Computed properties of In4Al3GaSe12 (R3)

In4Al3GaSe12 was built from InAlO3 (R3c; itself made from Al2O3 by substitution) by replacing 25% of the Al by Ga in an ordered pattern, then replacing O by Se.

Method
PBE: plane-wave DFT, gave the structure
r2SCAN+D3(BJ): meta-GGA DFT, relaxed for itself

Computing times, on virtual CPUs of a shared Intel Xeon (Granite Rapids) server
Method | k-points | One run
PBE | 3×3×3 | 2.8 min on 1 CPU
r2SCAN+D3(BJ) | 3×3×3 | 70 s on 1 CPU
One run is the wall time to compute the 20-atom cell from scratch, at fixed geometry with those k-points, plus any analysis of its bands, orbitals and charges, which differs between methods.

Structure
data_In4Al3GaSe12
_symmetry_space_group_name_H-M 'R3'
_symmetry_Int_Tables_number 146
_cell_length_a 6.757
_cell_length_b 6.757
_cell_length_c 36.215
_cell_angle_alpha 90
_cell_angle_beta 90
_cell_angle_gamma 120
loop_
_atom_site_label
_atom_site_fract_x
_atom_site_fract_y
_atom_site_fract_z
Se1 0.0478 0.3524 0.0403
Se2 0.3814 0.0152 0.2076
Se3 0.3039 0.2827 0.1237
Se4 0.305 0.3518 0.2907
Ga1 0 0 0.8217
Al1 0 0 0.325
Al2 0 0 0.576
Al3 0 0 0.0746
In1 0 0 0.9279
In2 0 0 0.4282
In3 0 0 0.6787
In4 0 0 0.1812

Al has 6 Se at 2.55 to 2.69 Å; In has 6 Se at 2.70 to 2.88 Å; Ga has 6 Se at 2.56 to 2.80 Å.

Properties
Property | PBE | r2SCAN+D3(BJ)
Band gap (eV) | 0.00 | 0.58
Formation energy (eV/atom) | −0.554 | −0.720
Volume per atom (Å³) | 23.87 | 22.76

It has no band gap in PBE. The machine-learned potential SevenNet-l3i5 has no result, as it relaxes the crystal to another structure.